Relaxed structures: MnHg

In MnHg, every Hg atom was replaced by Al, Ni, Pd or Cd. Each began in the structure of MnHg, and the atoms and the lattice relaxed within its symmetry.

MnAl (Pm-3m), spin-polarized, not the ground state, relaxed in PBE (VASP):
{"group": "Pm-3m", "cell": {"a": 2.974}, "sites": [["Al", "1a", 0, 0, 0], ["Mn", "1b", 0.5, 0.5, 0.5]]}

MnNi (Pm-3m), spin-polarized, not the ground state, relaxed in PBE (VASP):
{"group": "Pm-3m", "cell": {"a": 2.898}, "sites": [["Mn", "1b", 0.5, 0.5, 0.5], ["Ni", "1a", 0, 0, 0]]}

MnPd (Pm-3m), held on the lattice of MnHg, spin-polarized, relaxed in PBE (VASP):
{"group": "Pm-3m", "cell": {"a": 3.309}, "sites": [["Mn", "1b", 0.5, 0.5, 0.5], ["Pd", "1a", 0, 0, 0]]}
